Relaxed structures: Na5PO4Te

In Na5PO4Te, a fraction x of the P atoms was replaced by As. Every composition used one cell of 22 atoms with 2 of these sites, and the atoms and the lattice relaxed.

Na10AsPO8Te2 (P-4m2), relaxed in PBEsol:
{"group": "P-4m2", "cell": {"a": 7.362, "c": 7.907}, "sites": [["As", "1a", 0, 0, 0], ["Na", "2g", 0, 0.5, 0.0283], ["Na", "8l", 0.2405, 0.2684, 0.2782], ["O", "4j", 0, 0.1914, 0.121], ["O", "4k", 0.3259, 0.5, 0.1121], ["P", "1b", 0.5, 0.5, 0], ["Te", "2g", 0, 0.5, 0.5499]]}

Na10AsPO8Te2 (P-4m2), relaxed in r2SCAN:
{"group": "P-4m2", "cell": {"a": 7.352, "c": 7.91}, "sites": [["As", "1a", 0, 0, 0], ["Na", "2g", 0, 0.5, 0.028], ["Na", "8l", 0.2391, 0.2696, 0.2779], ["O", "4j", 0, 0.1906, 0.1201], ["O", "4k", 0.3265, 0.5, 0.1115], ["P", "1b", 0.5, 0.5, 0], ["Te", "2g", 0, 0.5, 0.5518]]}

Na5AsO4Te (P4/nmm), relaxed in PBEsol:
{"group": "P4/nmm", "origin": 2, "cell": {"a": 7.443, "c": 7.963}, "sites": [["As", "2a", 0.25, 0.75, 0], ["Na", "2c", 0.25, 0.25, 0.0318], ["Na", "8j", 0.0147, 0.0147, 0.2814], ["O", "8i", 0.0612, 0.75, 0.8788], ["Te", "2c", 0.25, 0.25, 0.5529]]}

Na5AsO4Te (P4/nmm), relaxed in r2SCAN:
{"group": "P4/nmm", "origin": 2, "cell": {"a": 7.432, "c": 7.965}, "sites": [["As", "2a", 0.25, 0.75, 0], ["Na", "2c", 0.25, 0.25, 0.0314], ["Na", "8j", 0.0162, 0.0162, 0.2812], ["O", "8i", 0.062, 0.75, 0.8797], ["Te", "2c", 0.25, 0.25, 0.555]]}
